Relaxed structures: TlHSnF6

In TlHSnF6, one Sn atom in 4 was replaced by Nb, In or Sb. All runs used one cell of 36 atoms, in which the atoms and the lattice relaxed.

TlHSnF6 (P1), relaxed in HSEsol:
36
Lattice="-3.1333 -5.0702 -5.7692 3.4673 5.6873 -5.9877 9.7219 0.0169 -0.0087" pbc="T T T"
F 2.561 1.524 -10.304
F 7.422 1.532 -10.308
F 3.257 -1.749 -8.772
F 8.118 -1.74 -8.776
F 4.725 1.135 -8.634
F 9.586 1.143 -8.639
Sn 3.158 2.264 -8.635
Sn 8.019 2.272 -8.639
F 2.271 1.089 -7.39
F 7.132 1.098 -7.395
F 3.804 3.344 -7.167
F 8.665 3.353 -7.172
F 0.503 -2.034 -7.058
F 5.364 -2.026 -7.062
Tl 5.058 0.383 -5.953
Tl 9.919 0.392 -5.957
F 2.394 1.215 -4.425
F 7.255 1.224 -4.43
F 4.277 3.221 -3.876
F 9.138 3.229 -3.88
F 0.976 -2.158 -3.767
F 5.837 -2.15 -3.771
H 5.261 3.26 -3.472
H 10.122 3.269 -3.476
H 1.961 -2.119 -3.363
H 6.822 -2.11 -3.367
F 3.09 -2.057 -2.894
F 7.951 -2.049 -2.898
F 4.558 0.826 -2.756
F 9.419 0.835 -2.76
Sn 2.991 1.955 -2.756
Sn 7.852 1.964 -2.76
F 2.104 0.781 -1.512
F 6.965 0.789 -1.516
Tl 4.891 0.075 -0.074
Tl 9.752 0.083 -0.078

TlHSnF6 (P1), relaxed in HSE06:
36
Lattice="-3.1687 -5.2046 -5.8175 3.507 5.9985 -6.1798 9.9456 -0.0471 -0.0133" pbc="T T T"
F 2.653 1.683 -10.497
F 7.626 1.659 -10.503
F 3.38 -1.805 -8.956
F 8.353 -1.829 -8.962
F 4.775 1.334 -8.76
F 9.747 1.311 -8.767
Sn 8.174 2.444 -8.825
Sn 3.201 2.468 -8.818
F 2.288 1.316 -7.559
F 7.261 1.292 -7.565
F 3.839 3.612 -7.385
F 8.812 3.589 -7.392
F 0.501 -1.989 -7.204
F 5.474 -2.013 -7.21
Tl 5.197 0.444 -6.104
Tl 0.224 0.468 -6.097
F 2.484 1.286 -4.498
F 7.457 1.262 -4.505
F 4.388 3.322 -3.986
F 9.36 3.298 -3.992
F 1.05 -2.28 -3.805
F 6.023 -2.304 -3.811
H 5.346 3.349 -3.606
H 10.319 3.325 -3.613
H 2.008 -2.253 -3.425
H 6.981 -2.276 -3.432
F 3.211 -2.202 -2.957
F 8.184 -2.225 -2.964
F 4.605 0.937 -2.762
F 9.578 0.914 -2.768
Sn 8.004 2.048 -2.826
Sn 3.032 2.071 -2.82
F 2.119 0.919 -1.56
F 7.092 0.895 -1.567
Tl 5.027 0.047 -0.105
Tl 0.055 0.071 -0.098

Nb substituting for Sn in TlHSnF6 (P1), 1 in 4, spin-polarized, relaxed in PBEsol:
36
Lattice="-3.2684 -5.204 -5.8074 3.4392 5.8138 -5.9066 9.7598 0.099 0.132" pbc="T T T"
F 2.191 1.877 -10.198
F 7.377 1.485 -10.058
F 4.348 0.903 -8.951
F 3.214 -1.804 -8.77
F 8.091 -1.74 -8.644
Nb 3.071 2.268 -8.546
Sn 7.787 2.488 -8.423
F 9.171 1.193 -7.929
F 2.225 1.093 -7.265
F 6.392 1.689 -7.313
F 3.694 3.394 -7.149
F 0.501 -2.135 -7.049
F 5.385 -2.052 -7.035
F 8.285 3.709 -6.978
Tl 1.701 -4.961 -5.782
Tl 6.441 -4.921 -5.769
Tl 0.244 0.204 -5.743
Tl 5.08 0.205 -5.574
F 2.494 1.231 -4.409
F 7.376 1.223 -4.362
F 0.856 -2.22 -3.854
F 4.363 3.273 -3.874
F 9.296 3.263 -3.854
F 5.789 -2.335 -3.62
H 1.891 -2.085 -3.539
H 5.366 3.307 -3.45
H 10.285 3.343 -3.373
F 3.043 -1.9 -3.23
H 6.871 -2.147 -2.992
F 4.682 0.844 -2.768
Sn 3.089 1.986 -2.716
Sn 7.979 2.05 -2.7
F 9.544 0.868 -2.646
F 7.777 -1.98 -2.471
F 2.184 0.816 -1.448
F 7.089 0.912 -1.388

Nb substituting for Sn in TlHSnF6 (P1), 1 in 4, spin-polarized, relaxed in HSEsol:
36
Lattice="-3.2146 -5.1907 -5.8204 3.4275 5.7435 -5.8954 9.7718 0.0329 0.0941" pbc="T T T"
F 2.284 1.805 -10.213
F 7.418 1.416 -10.093
F 4.406 0.875 -8.858
F 3.247 -1.898 -8.825
F 8.126 -1.87 -8.728
Nb 3.099 2.221 -8.556
Sn 7.878 2.372 -8.473
F 9.289 1.105 -8.077
F 2.221 1.093 -7.276
F 6.593 1.496 -7.328
F 3.736 3.332 -7.168
F 0.473 -2.126 -7.094
F 5.368 -2.102 -7.08
F 8.405 3.539 -7.019
Tl 1.782 -5.066 -5.793
Tl 6.532 -5.012 -5.806
Tl 0.241 0.208 -5.797
Tl 5.117 0.154 -5.637
F 2.485 1.183 -4.38
F 7.365 1.145 -4.343
F 4.332 3.216 -3.857
F 0.938 -2.222 -3.84
F 9.254 3.181 -3.84
F 5.83 -2.343 -3.664
H 1.943 -2.116 -3.521
H 5.312 3.237 -3.469
H 10.231 3.239 -3.408
F 3.104 -1.982 -3.167
H 6.939 -2.164 -3.068
F 4.63 0.844 -2.715
Sn 3.045 1.952 -2.711
Sn 7.937 1.977 -2.704
F 7.843 -2.022 -2.587
F 9.499 0.834 -2.629
F 2.141 0.803 -1.46
F 7.052 0.845 -1.418

In substituting for Sn in TlHSnF6 (P1), 1 in 4, spin-polarized, relaxed in PBEsol:
36
Lattice="-3.1108 -4.8488 -5.1598 3.2058 6.5646 -6.2211 9.7523 -0.2366 0.1398" pbc="T T T"
F 2.377 2.394 -10.382
F 7.47 1.983 -10.273
F 9.608 1.58 -8.746
F 4.668 2.051 -8.634
Sn 8.062 2.865 -8.614
In 3.067 3.316 -8.633
H 2.215 -1.276 -8.54
F 8.024 -1.327 -8.203
F 3.238 -1.008 -8.243
F 7.181 1.702 -7.321
F 2.188 2.199 -7.198
F 8.905 3.842 -7.145
F 3.697 4.647 -7.13
F 0.176 -1.392 -6.396
F 5.263 -1.277 -6.369
F 2.944 -2.869 -6.196
Tl 8.12 6.368 -6.197
Tl 4.802 1.289 -6.083
Tl 9.871 1.041 -5.942
Tl -2.904 -4.697 -5.159
F 2.228 1.486 -4.372
F 6.784 1.273 -3.827
F 4.223 3.285 -3.774
F 6.079 -2.578 -3.635
F 1.327 -2.065 -3.58
F 9.053 2.727 -3.614
H 10.114 3.158 -3.272
H 2.254 -2.177 -3.162
H 7.203 -2.241 -3.147
F 8.147 -1.992 -2.748
Sn 2.784 2.267 -2.678
F 3.445 -2.297 -2.546
F 3.953 0.769 -2.304
Sn 7.5 2.229 -2.308
F 1.292 1.472 -1.658
F 8.455 0.652 -1.607

In substituting for Sn in TlHSnF6 (P1), 1 in 4, spin-polarized, relaxed in HSEsol:
36
Lattice="-2.9667 -4.787 -5.1426 3.0633 6.4498 -6.1749 9.7639 -0.4878 0.0988" pbc="T T T"
F 2.275 2.323 -10.313
F 7.375 1.741 -10.248
F 9.499 1.282 -8.775
F 4.551 1.922 -8.567
Sn 8.029 2.611 -8.641
In 3.014 3.22 -8.602
H 2.346 -1.372 -8.47
F 3.354 -1.157 -8.191
F 8.154 -1.609 -8.141
F 7.115 1.495 -7.356
F 2.044 2.193 -7.193
F 8.881 3.565 -7.193
F 3.613 4.586 -7.156
F 0.271 -1.469 -6.351
F 5.323 -1.407 -6.336
F 3.058 -3.031 -6.199
Tl 7.924 6.047 -6.18
Tl 4.83 1.137 -6.048
Tl 9.825 0.743 -5.935
Tl -2.797 -4.667 -5.147
F 2.158 1.455 -4.337
F 6.758 1.101 -3.794
F 6.214 -2.796 -3.691
F 4.185 3.162 -3.701
F 1.463 -2.117 -3.577
F 9.014 2.514 -3.544
H 7.364 -2.43 -3.222
H 2.374 -2.25 -3.197
H 10.11 2.886 -3.224
F 8.289 -2.2 -2.853
Sn 2.748 2.167 -2.652
F 3.593 -2.434 -2.612
F 3.884 0.667 -2.312
Sn 7.471 2.031 -2.286
F 8.436 0.497 -1.577
F 1.28 1.359 -1.647

Sb substituting for Sn in TlHSnF6 (P1), 1 in 4, spin-polarized, relaxed in PBEsol:
36
Lattice="-3.4251 -5.1244 -5.8192 3.6946 5.6657 -5.9143 9.9116 0.3662 0.0684" pbc="T T T"
F 2.601 1.505 -10.254
F 7.465 1.57 -10.183
F 8.063 -1.409 -8.76
F 3.124 -1.574 -8.692
F 9.746 1.132 -8.603
Sb 3.254 2.463 -8.636
F 4.719 1.198 -8.516
Sn 8.206 2.34 -8.55
F 2.263 1.353 -7.403
F 7.269 1.192 -7.271
F 0.309 -2.001 -7.065
F 3.981 3.446 -7.056
F 5.367 -1.871 -7.025
F 8.986 3.336 -7.037
Tl 5.217 0.521 -5.777
Tl 10.116 0.784 -5.826
Tl 6.559 -4.543 -5.727
F 2.555 1.271 -4.436
F 7.417 1.475 -4.369
F 1.148 -2.07 -4.016
F 5.66 -2.072 -3.833
F 4.474 3.246 -3.845
F 9.379 3.42 -3.821
H 2.045 -1.994 -3.441
H 5.467 3.373 -3.37
H 10.406 3.539 -3.379
H 6.729 -1.754 -3.306
F 7.664 -1.45 -2.869
F 3.064 -1.909 -2.733
F 4.676 0.829 -2.672
F 9.587 0.953 -2.697
Sn 3.12 2.018 -2.73
Sn 8.068 2.184 -2.677
F 2.13 0.883 -1.496
F 7.117 1.084 -1.38
Tl 5.079 0.16 -0.042

Sb substituting for Sn in TlHSnF6 (P1), 1 in 4, spin-polarized, relaxed in r2SCAN:
36
Lattice="-3.3941 -5.0068 -5.9331 3.6644 5.3329 -5.8535 9.8833 0.3146 0.0716" pbc="T T T"
F 7.417 1.275 -10.181
F 2.534 1.514 -10.249
H 2.036 -1.791 -9.296
F 3.167 -1.645 -8.797
F 8.065 -1.538 -8.82
F 9.692 0.842 -8.603
F 4.666 1.042 -8.642
Sn 8.159 2.052 -8.555
Sb 3.273 2.358 -8.637
F 2.254 1.219 -7.498
F 7.199 0.916 -7.295
F 0.377 -2.117 -7.15
F 5.432 -1.998 -7.142
F 8.947 3.014 -7.031
F 4.059 3.11 -6.98
Tl 5.152 0.337 -5.771
Tl 10.092 0.599 -5.823
Tl 8.651 5.46 -5.814
Tl 6.54 -4.468 -5.727
F 2.538 1.141 -4.43
F 7.373 1.278 -4.345
F 1.273 -1.971 -4.238
F 5.651 -2.058 -3.892
F 4.468 3.108 -3.815
F 9.371 3.177 -3.799
H 2.106 -1.9 -3.638
H 10.361 3.309 -3.353
H 6.712 -1.697 -3.28
F 3.088 -1.858 -2.807
F 7.575 -1.397 -2.788
F 4.678 0.684 -2.714
F 9.509 0.702 -2.677
Sn 3.112 1.843 -2.714
Sn 8.024 1.968 -2.655
F 2.122 0.702 -1.499
F 7.053 0.957 -1.317

Sb substituting for Sn in TlHSnF6 (P1), 1 in 4, spin-polarized, relaxed in HSEsol:
36
Lattice="-3.4141 -5.1051 -5.8235 3.6892 5.6286 -5.9086 10.0056 0.2873 0.0627" pbc="T T T"
F 7.572 1.477 -10.18
F 2.593 1.629 -10.227
F 3.211 -1.676 -8.787
F 8.167 -1.564 -8.795
Sb 3.282 2.546 -8.65
F 9.766 1.011 -8.533
F 4.675 1.256 -8.543
Sn 8.269 2.244 -8.548
F 2.26 1.454 -7.488
F 7.256 1.126 -7.334
F 0.278 -1.999 -7.089
F 5.383 -1.91 -7.069
F 4.002 3.426 -7.054
F 9.024 3.2 -7.025
Tl 0.284 0.407 -5.922
Tl 8.872 5.701 -5.944
Tl 5.307 0.446 -5.792
Tl 6.697 -4.58 -5.712
F 2.622 1.248 -4.427
F 7.533 1.345 -4.357
F 1.274 -2.041 -4.053
F 5.767 -2.176 -3.779
F 4.5 3.202 -3.807
F 9.471 3.279 -3.797
H 2.141 -2 -3.506
H 5.479 3.293 -3.401
H 10.479 3.39 -3.387
H 6.829 -1.828 -3.221
F 3.185 -1.972 -2.772
F 7.72 -1.529 -2.768
Sn 3.123 1.984 -2.723
Sn 8.114 2.099 -2.685
F 4.668 0.828 -2.618
F 9.607 0.873 -2.608
F 2.114 0.861 -1.531
F 7.121 1.05 -1.415
